Relaxed structures: NaLi2CuS2

In NaLi2CuS2, every Na atom was replaced by Rb, Ag or Cs. Each began in the structure of NaLi2CuS2, and the atoms and the lattice relaxed within its symmetry.

AgLi2CuS2 (P-6m2), held on the lattice of NaLi2CuS2, relaxed in PBEsol (VASP) (doubtful):
{"group": "P-6m2", "cell": {"a": 4.191, "c": 5.971}, "sites": [["Ag", "1f", "2/3", "1/3", 0.5], ["Cu", "1c", "1/3", "2/3", 0], ["Li", "2g", 0, 0, 0.2467], ["S", "1d", "1/3", "2/3", 0.5], ["S", "1e", "2/3", "1/3", 0]]}
